Crystal record: Cu6GeWSe8 (F-43m)

This crystal was modelled from Cu6SnWSe8 (F-43m) by replacing Sn by Ge.

VASP relaxed the cell in r2SCAN, with PBE PAW potentials (Cu, Ge_d, Se, W_sv), a 500 eV cutoff, Gaussian smearing of 0.02 eV. That geometry also served for the hybrid HSE06 (VASP). A copy was also relaxed with PBEsol (VASP) and the machine-learned potential PET-OMAD-S.

Computing times, on virtual CPUs of a shared Intel Xeon server
Method | k-points | One run
r2SCAN (VASP) | 4×4×4 | not given
r2SCAN (GPAW) | 4×4×4 | 11 min on 8 CPUs
PBEsol (VASP) | 4×4×4 | not given
TPSSh (VASP) | 2×2×2 | not given
HSE06 (VASP) | 2×2×2 | not given
PET-OMAD-S | n/a | under 1 s on 1 CPU
One run is the wall time to compute the 16-atom cell from scratch, at fixed geometry with those k-points, plus any analysis of its bands, orbitals and charges, which differs between methods.

Spin-orbit coupling is left out of the properties listed below, though the crystal holds W.

data_Cu6GeWSe8
_symmetry_space_group_name_H-M 'F-43m'
_symmetry_Int_Tables_number 216
_cell_length_a 11.158
_cell_length_b 11.158
_cell_length_c 11.158
_cell_angle_alpha 90
_cell_angle_beta 90
_cell_angle_gamma 90
loop_
_atom_site_label
_atom_site_fract_x
_atom_site_fract_y
_atom_site_fract_z
Cu1 0 0 0.2491
Se1 0.1242 0.1242 0.6242
Se2 0.124 0.124 0.124
Ge1 0.25 0.25 0.75
W1 0 0 0

Ge has 4 Se at 2.43 Å.

At 0 K, PET-OMAD-S finds no imaginary vibration at the zone centre.

Method | Band gap (eV) | Formation energy (eV/atom) | Volume per atom (Å³) | Bulk modulus (GPa)
r2SCAN | 0.27 | −0.358 | 21.70 | n/a
HSE06 | 1.01 | n/a | n/a | n/a
PBEsol | 0.00 | −0.266 | 21.22 | n/a
PET-OMAD-S | n/a | −0.275 | 21.05 | 54

The r2SCAN gap is so narrow that the bands may be crossed or inverted.